Crystal record: In3AlSbAs3 (P3m1)

In3AlSbAs3 was derived from In3AlPAs3 (P3m1; itself made from InAs by substitution) by replacing P by Sb.

Method
PBEsol: plane-wave DFT (VASP), gave the structure
PET-MAD-S 1.6: machine-learned potential, relaxed for itself
LDA: plane-wave DFT (GPAW), relaxed for itself

Computing times, on virtual CPUs of a shared server
Method | k-points | One run
PBEsol (VASP) | 7×7×2 | not given
LDA (GPAW) | 7×7×2 | 76 s on 2 CPUs
r2SCAN (VASP) | 7×7×2 | not given
HSE03 (VASP) | 4×4×1 | not given
PET-MAD-S 1.6 | n/a | under 1 s on 1 CPU
One run is the wall time to compute the 8-atom cell from scratch, at fixed geometry with those k-points, plus any analysis of its bands, orbitals and charges, which differs between methods.

The hardness isn't simulated, but is estimated as 0.151 times the shear modulus, by Teter's empirical rule. In tests on known covalent crystals, that was typically within 20% of the measured hardness, and at times 50% off. It leaves out the hardening of real samples by alloying, dopants and other defects.

Structure
data_In3AlSbAs3
_symmetry_space_group_name_H-M 'P3m1'
_symmetry_Int_Tables_number 156
_cell_length_a 4.297
_cell_length_b 4.297
_cell_length_c 14.198
_cell_angle_alpha 90
_cell_angle_beta 90
_cell_angle_gamma 120
loop_
_atom_site_label
_atom_site_fract_x
_atom_site_fract_y
_atom_site_fract_z
Al1 0.3333 0.6667 0.2373
Sb1 0.3333 0.6667 0.4256
As1 0 0 0.1904
As2 0.3333 0.6667 0.9405
As3 0 0 0.6921
In1 0 0 0.0032
In2 0.3333 0.6667 0.7545
In3 0 0 0.5074

Properties
Formation energy (eV/atom): PBEsol gives −0.157, PET-MAD-S 1.6 gives −0.333, LDA gives −0.181
Volume per atom (Å³): PBEsol gives 28.38, PET-MAD-S 1.6 gives 28.50, LDA gives 27.37
Bulk modulus (GPa): PBEsol gives 54, PET-MAD-S 1.6 gives 55
Vickers hardness estimate (GPa): PBEsol gives 3.7, PET-MAD-S 1.6 gives 3.9

It has no band gap in PBEsol. The tight-binding model GFN1-xTB has no result, as it failed a test of convergence.

Stability
At 0 K, PBEsol finds no imaginary vibration at the zone centre.